Tetragonal LuScH4F2 from first principles

LuScH4F2 was built from LuAlF6 (R-3) by replacing 66.7% of the F by H in an ordered pattern, then replacing Al by Sc.

VASP relaxed the cell in HSE06, with PBE PAW potentials (H, F, Sc_sv, Lu), a 520 eV cutoff, Gaussian smearing of 0.02 eV, 25% exact exchange screened at 0.2 1/Å, and energies, forces and stresses corrected to twice the k-points along each axis by r2SCAN's change. That geometry also served for r2SCAN+rVV10 (VASP). A copy was also relaxed with r2SCAN (VASP) and the machine-learned potential SevenNet-l3i5.

Computing times, on virtual CPUs of a shared AMD EPYC server
Method | k-points | One run
HSE06 (VASP) | 3×3×3 | 7 min on 6 CPUs
r2SCAN (VASP) | 6×6×6 | 5.3 min on 2 CPUs
r2SCAN+rVV10 (VASP) | 6×6×6 | 13 min on 2 CPUs
TASK (VASP) | 6×6×6 | 6.2 min on 1 CPU
HSE12s (VASP) | 3×3×3 | 5.4 min on 4 CPUs
SevenNet-l3i5 | n/a | under 1 s on 1 CPU
One run is the wall time to compute the 8-atom cell from scratch, at fixed geometry with those k-points, plus any analysis of its bands, orbitals and charges, which differs between methods. Semilocal runs correct the energies, forces and stresses of HSE06 (VASP) for a coarse k-mesh, and a single run's time leaves them out.

A machine-learned potential finds that this structure, once disturbed, distorts and gains at least 145 meV per atom. The HSE06 k-mesh is coarse, which can put its gap about 0.05 eV off.

The crystal is tetragonal (I4/mmm). Its primitive cell in fractional coordinates:
a, b, c = 5.674, 5.775, 5.775 Å; α, β, γ = 58.84°, 60.58°, 60.58°
H 0.2572 0.2572 0.7428
H 0.7428 0.7428 0.2572
H 0.2572 0.7428 0.2572
H 0.7428 0.2572 0.7428
F 0.7426 0.2574 0.2574
F 0.2574 0.7426 0.7426
Sc 0.5 0.5 0.5
Lu 0 0 0

Lu has 2 F at 2.14 and 4 H at 2.06 Å; Sc has 2 F at 2.02 and 4 H at 1.95 Å.

At 0 K, SevenNet-l3i5 finds it unstable, with imaginary vibration at the zone centre (down to 209i cm⁻¹).

Property | HSE06 | r2SCAN | SevenNet-l3i5 | r2SCAN+rVV10
Band gap (eV) | 3.86 | 2.82 | n/a | 2.81
Formation energy (eV/atom) | −1.611 | −1.627 | −1.512 | n/a
Volume per atom (Å³) | 16.71 | 16.49 | 17.40 | n/a
Harmonic-mean electron mass (m_e) | 0.803 | 0.854 | n/a | n/a
Harmonic-mean hole mass (m_e) | n/a | 0.65 | n/a | n/a

In HSE06 the gap is direct.